Tetragonal Ti3Co4Si from first principles

This crystal was built from Mn3Co4Si (I4/mmm) by replacing Mn by Ti.

PBEsol: plane-wave DFT (VASP), gave the structure
MACE-MPA-0: machine-learned potential, relaxed for itself
r2SCAN: meta-GGA DFT (VASP), at the PBEsol geometry

Computing times, on virtual CPUs of a shared Intel Xeon server
Method | k-points | One run
PBEsol (VASP) | 10×10×10 | 2.4 min on 2 CPUs
r2SCAN (VASP) | 10×10×10 | 2.8 min on 6 CPUs
MACE-MPA-0 | n/a | under 1 s on 1 CPU
One run is the wall time to compute the 8-atom cell from scratch, at fixed geometry with those k-points, plus any analysis of its bands, orbitals and charges, which differs between methods.

The properties listed below are for a state with no moment on Co. The density of states is a broadened average over interpolated bands, and can be 20% or more from the value at the Fermi level itself.

Property | Method and value
Formation energy (eV/atom) | PBEsol gives −0.569, MACE-MPA-0 gives −0.510
Volume per atom (Å³) | PBEsol gives 11.94, MACE-MPA-0 gives 12.36
Bulk modulus (GPa) | MACE-MPA-0 gives 186
Density of states at E_F (states/eV per atom) | PBEsol gives 0.76, r2SCAN gives 0.60

It has no band gap in PBEsol, and the states at the Fermi level are mainly Co d and Ti d.

At 0 K, MACE-MPA-0 finds no imaginary vibration in a supercell of 64 atoms.

The crystal is tetragonal (I4/mmm). Its primitive cell in fractional coordinates:
a, b, c = 3.852, 3.852, 6.988 Å; α, β, γ = 106°, 106°, 90°
Si 0.5 0.5 0
Ti 0 0 0
Ti 0.7429 0.7429 0.4858
Ti 0.2571 0.2571 0.5142
Co 0.8855 0.3855 0.7711
Co 0.1145 0.6145 0.2289
Co 0.3855 0.8855 0.7711
Co 0.6145 0.1145 0.2289